Relaxed structures: ZrSnS2Se2

In ZrSnS2Se2, one Se atom in 8 (next to 1 Sn and 2 Zr) was replaced by Cl, Te or Bi. All runs used one cell of 24 atoms, in which the atoms and the lattice relaxed.

ZrSnS2Se2 (C2/m), relaxed in r2SCAN+D3(BJ):
{"group": "C2/m", "cell": {"a": 25.03, "b": 3.728, "c": 6.56, "beta": 103.92}, "sites": [["S", "4i", 0.187, 0.5, 0.0284], ["S", "4i", 0.1887, 0, 0.5107], ["Se", "4i", 0.0636, 0.5, 0.2432], ["Se", "4i", 0.065, 0, 0.7174], ["Sn", "4i", 0.1231, 0, 0.1145], ["Zr", "4i", 0.1375, 0.5, 0.6395]]}

ZrSnS2Se2 (started in C2/m), relaxed in rVV10 (doubtful: it relaxed to a cell whose proportions differ from the given one's by over 8%):
{"group": "P-1", "cell": {"a": 3.776, "b": 6.723, "c": 12.581, "alpha": 75.83, "beta": 81.38, "gamma": 90.0}, "sites": [["S", "2i", 0.1906, 0.5177, 0.6187], ["S", "2i", 0.3128, 0.975, 0.3746], ["Se", "2i", 0.0629, 0.709, 0.8743], ["Se", "2i", 0.4386, 0.7487, 0.1227], ["Sn", "2i", 0.1201, 0.1048, 0.7599], ["Zr", "2i", 0.3599, 0.36, 0.2802]]}

ZrSnS2Se2 (started in C2/m), relaxed in HSE06+D3(BJ):
{"group": "P-1", "cell": {"a": 3.691, "b": 6.465, "c": 12.195, "alpha": 75.88, "beta": 81.3, "gamma": 89.98}, "sites": [["S", "2i", 0.1909, 0.5139, 0.619], ["S", "2i", 0.3109, 0.9671, 0.3785], ["Se", "2i", 0.062, 0.7142, 0.8762], ["Se", "2i", 0.4382, 0.7616, 0.1223], ["Sn", "2i", 0.1236, 0.1154, 0.7536], ["Zr", "2i", 0.363, 0.3601, 0.2734]]}

Cl substituting for Se (next to 1 Sn and 2 Zr) in ZrSnS2Se2 (C2/m), 1 in 8, relaxed in r2SCAN+D3(BJ):
24
Lattice="-0.0005 -7.4306 -0.0002 -1.6666 -3.7152 6.407 -10.888 1.8568 -6.1396" pbc="T T T"
Se -9.976 -5.573 -3.531
Cl -9.856 -1.858 -3.505
Zr -8.554 -7.425 -2.146
S -4.124 -5.58 -2.099
Zr -8.553 -3.721 -2.145
S -4.129 -1.851 -2.091
S -7.453 -5.574 -0.819
Sn -2.9 -3.715 -0.749
S -7.646 -1.858 -0.723
Sn -2.872 -0.001 -0.745
Se -10.787 -7.385 -0.531
Se -10.787 -3.762 -0.532
Sn -9.396 -5.573 0.84
Se -1.795 -5.563 0.81
Se -1.792 -1.868 0.811
Sn -9.718 -9.289 1.019
S -4.976 -7.43 0.991
S -4.988 -3.716 0.999
Zr -4.061 -9.286 2.433
S -8.502 -7.402 2.417
Zr -4.064 -5.576 2.44
S -8.503 -3.745 2.417
Se -2.625 -7.431 3.822
Se -2.605 -3.716 3.822

Cl substituting for Se (next to 1 Sn and 2 Zr) in ZrSnS2Se2 (C2/m), 1 in 8, relaxed in rVV10 (doubtful: it relaxed to a cell whose proportions differ from the given one's by over 8%):
24
Lattice="-0.0004 -7.5506 -0.0001 -1.7124 -3.7753 6.5401 -10.7705 1.887 -6.1587" pbc="T T T"
Se -9.954 -5.663 -3.468
Cl -9.784 -1.888 -3.47
S -4.088 -5.676 -2.125
Zr -8.449 -3.769 -2.102
S -4.093 -1.876 -2.117
Zr -8.449 -0.007 -2.102
S -7.364 -5.663 -0.777
Sn -2.802 -3.775 -0.763
Sn -2.757 -0.002 -0.755
S -7.566 -1.888 -0.68
Se -10.768 -7.503 -0.5
Se -10.768 -3.823 -0.501
Sn -9.346 -5.663 0.933
Se -1.76 -5.646 0.913
Se -1.756 -1.906 0.914
Sn -9.765 -9.439 1.142
S -5.008 -7.55 1.07
S -5.022 -3.776 1.081
Zr -4.118 -9.435 2.488
Zr -4.12 -5.667 2.496
S -8.455 -7.54 2.569
S -8.457 -3.786 2.569
Se -2.591 -7.551 3.881
Se -2.559 -3.776 3.879

Cl substituting for Se (next to 1 Sn and 2 Zr) in ZrSnS2Se2 (C2/m), 1 in 8, relaxed in HSE06+D3(BJ):
24
Lattice="-0.0025 -7.323 -0.001 -1.6403 -3.6612 6.3368 -10.4769 1.8262 -6.0121" pbc="T T T"
Se -9.675 -5.495 -3.452
Cl -9.549 -1.835 -3.429
Zr -8.266 -7.324 -2.075
S -4.017 -5.503 -2.066
Zr -8.262 -3.668 -2.074
S -4.023 -1.819 -2.056
S -7.135 -5.498 -0.774
Sn -2.806 -3.66 -0.729
S -7.331 -1.835 -0.663
Sn -2.758 -0.001 -0.724
Se -10.467 -7.279 -0.471
Se -10.466 -3.714 -0.471
Se -1.685 -5.477 0.816
Se -1.679 -1.847 0.817
Sn -9.053 -5.497 0.874
S -4.851 -7.322 0.981
S -4.869 -3.661 0.993
Sn -9.382 -9.158 1.061
Zr -3.926 -9.15 2.418
S -8.169 -7.3 2.442
Zr -3.929 -5.496 2.426
S -8.17 -3.694 2.443
Se -2.5 -7.323 3.798
Se -2.471 -3.662 3.795

Te substituting for Se (next to 1 Sn and 2 Zr) in ZrSnS2Se2 (C2/m), 1 in 8, relaxed in r2SCAN+D3(BJ):
24
Lattice="0 -7.4658 0.0001 -1.6794 -3.733 6.3766 -11.0935 1.8666 -6.144" pbc="T T T"
Se -10.039 -5.6 -3.545
Te -10.346 -1.867 -3.534
Zr -8.562 -7.436 -2.119
S -4.21 -5.584 -2.118
Zr -8.562 -3.763 -2.119
S -4.207 -1.882 -2.12
Sn -2.933 -3.733 -0.788
Sn -3.005 0 -0.785
S -7.705 -5.599 -0.655
S -7.662 -1.867 -0.742
Se -10.878 -7.458 -0.567
Se -10.878 -3.742 -0.567
Se -1.866 -5.619 0.747
Se -1.867 -1.846 0.747
S -5.035 -3.732 0.949
Sn -9.808 -9.332 0.992
S -5.067 -7.466 0.964
Sn -9.837 -5.6 1.031
S -8.568 -7.478 2.343
S -8.567 -3.721 2.344
Zr -4.14 -9.336 2.394
Zr -4.139 -5.595 2.392
Se -2.676 -7.466 3.76
Se -2.716 -3.732 3.787

Te substituting for Se (next to 1 Sn and 2 Zr) in ZrSnS2Se2 (C2/m), 1 in 8, relaxed in rVV10 (doubtful: it relaxed to a cell whose proportions differ from the given one's by over 8%):
24
Lattice="0.0007 -7.5666 0.0002 -1.7148 -3.7833 6.5256 -10.9929 1.8929 -6.1989" pbc="T T T"
Se -10.029 -5.675 -3.509
Te -10.314 -1.89 -3.538
S -4.184 -5.644 -2.151
S -4.182 -1.923 -2.154
Zr -8.447 -7.533 -2.067
Zr -8.447 -3.815 -2.068
Sn -2.815 -3.783 -0.799
Sn -2.939 0 -0.803
S -7.578 -1.891 -0.707
Se -10.853 -7.559 -0.61
S -7.576 -5.673 -0.63
Se -10.852 -3.788 -0.61
Se -1.826 -5.709 0.845
Se -1.827 -1.858 0.845
S -5.092 -7.567 1.047
S -5.062 -3.783 1.034
Sn -9.841 -9.457 1.095
Sn -9.825 -5.674 1.1
Zr -4.192 -9.465 2.461
S -8.549 -7.573 2.492
Zr -4.19 -5.668 2.46
S -8.547 -3.774 2.495
Se -2.627 -7.567 3.826
Se -2.688 -3.782 3.868

Te substituting for Se (next to 1 Sn and 2 Zr) in ZrSnS2Se2 (C2/m), 1 in 8, relaxed in HSE06+D3(BJ):
24
Lattice="0.0027 -7.3672 -0.0033 -1.6561 -3.6802 6.3046 -10.6207 1.8431 -5.9891" pbc="T T T"
Te -9.977 -1.838 -3.474
Se -9.706 -5.516 -3.44
S -4.08 -5.49 -2.061
Zr -8.21 -3.71 -2.053
S -4.077 -1.862 -2.063
Zr -8.249 -7.335 -2.014
Sn -2.779 -3.679 -0.763
Sn -2.904 0.004 -0.754
S -7.344 -5.512 -0.59
S -7.335 -1.846 -0.645
Se -10.529 -7.38 -0.515
Se -10.507 -3.678 -0.51
Se -1.724 -5.554 0.742
Se -1.727 -1.808 0.745
S -4.923 -7.363 0.99
S -4.873 -3.678 0.967
Sn -9.437 -9.215 1.052
Sn -9.482 -5.529 1.055
Zr -3.971 -9.213 2.397
S -8.195 -7.37 2.365
Zr -3.967 -5.514 2.396
S -8.224 -3.692 2.394
Se -2.502 -7.362 3.737
Se -2.564 -3.678 3.784

Bi substituting for Se (next to 1 Sn and 2 Zr) in ZrSnS2Se2 (C2/m), 1 in 8, relaxed in r2SCAN+D3(BJ):
24
Lattice="-0.0034 -7.5402 -0.0008 -1.9997 -3.7703 6.3163 -11.2824 1.8796 -5.625" pbc="T T T"
Se -9.992 -5.662 -3.561
Bi -11.282 -1.893 -2.941
Zr -8.537 -3.912 -1.949
Zr -8.537 0.125 -1.949
S -4.29 -5.631 -1.833
S -4.3 -1.902 -1.823
Se -11.023 -7.562 -0.911
Se -11.02 -3.764 -0.911
S -7.679 -5.665 -0.559
S -7.868 -1.893 -0.597
Sn -3.219 -7.538 -0.42
Sn -3.133 -3.766 -0.376
Sn -10.065 -1.894 0.92
Se -2.115 -5.689 1.223
Se -2.105 -1.847 1.223
S -5.284 -7.539 1.272
S -5.256 -3.766 1.26
Sn -10.568 -5.663 1.456
S -9.021 -7.472 2.397
S -9.018 -3.856 2.399
Zr -4.445 -9.423 2.755
Zr -4.454 -5.652 2.758
Se -3.092 -7.535 4.219
Se -3.122 -3.771 4.232

Bi substituting for Se (next to 1 Sn and 2 Zr) in ZrSnS2Se2 (C2/m), 1 in 8, relaxed in rVV10:
24
Lattice="-0.0003 -7.6941 -0.0002 -2.0325 -3.8469 6.4401 -11.1968 1.9231 -5.6464" pbc="T T T"
Se -9.963 -5.773 -3.494
Bi -11.294 -1.926 -2.952
Zr -8.45 -7.545 -1.897
S -4.285 -5.732 -1.884
Zr -8.449 -4.001 -1.897
S -4.301 -1.958 -1.871
Se -10.984 -7.687 -0.869
Se -10.982 -3.859 -0.869
S -7.804 -1.926 -0.593
Sn -3.204 -7.693 -0.451
S -7.578 -5.774 -0.5
Sn -3.055 -3.842 -0.373
Sn -10.066 -1.926 1.02
S -5.301 -7.695 1.346
Se -2.076 -5.823 1.305
S -5.267 -3.843 1.327
Se -2.065 -1.866 1.304
Sn -10.544 -5.772 1.554
S -8.974 -7.615 2.55
S -8.97 -3.931 2.553
Zr -4.485 -9.619 2.816
Zr -4.498 -5.766 2.824
Se -3.052 -7.689 4.273
Se -3.107 -3.848 4.301

Bi substituting for Se (next to 1 Sn and 2 Zr) in ZrSnS2Se2 (C2/m), 1 in 8, relaxed in HSE06+D3(BJ):
24
Lattice="-0.0003 -7.426 -0.0004 -1.9139 -3.7127 6.2426 -10.8671 1.8559 -5.5782" pbc="T T T"
Se -9.68 -5.568 -3.51
Bi -10.847 -1.857 -2.939
Zr -8.21 -7.303 -1.925
Zr -8.207 -3.834 -1.924
S -4.201 -5.537 -1.839
S -4.21 -1.892 -1.831
Se -10.667 -7.434 -0.883
Se -10.664 -3.706 -0.883
S -7.516 -1.855 -0.567
S -7.453 -5.57 -0.469
Sn -3.16 -7.427 -0.45
Sn -3.012 -3.713 -0.397
Sn -9.7 -1.856 0.907
S -5.159 -7.429 1.249
Se -1.979 -5.622 1.164
S -5.107 -3.712 1.221
Se -1.971 -1.805 1.163
Sn -10.069 -5.568 1.4
S -8.591 -7.393 2.379
S -8.588 -3.744 2.382
Zr -4.259 -9.287 2.701
Zr -4.27 -5.567 2.703
Se -2.899 -7.424 4.14
Se -2.959 -3.717 4.177
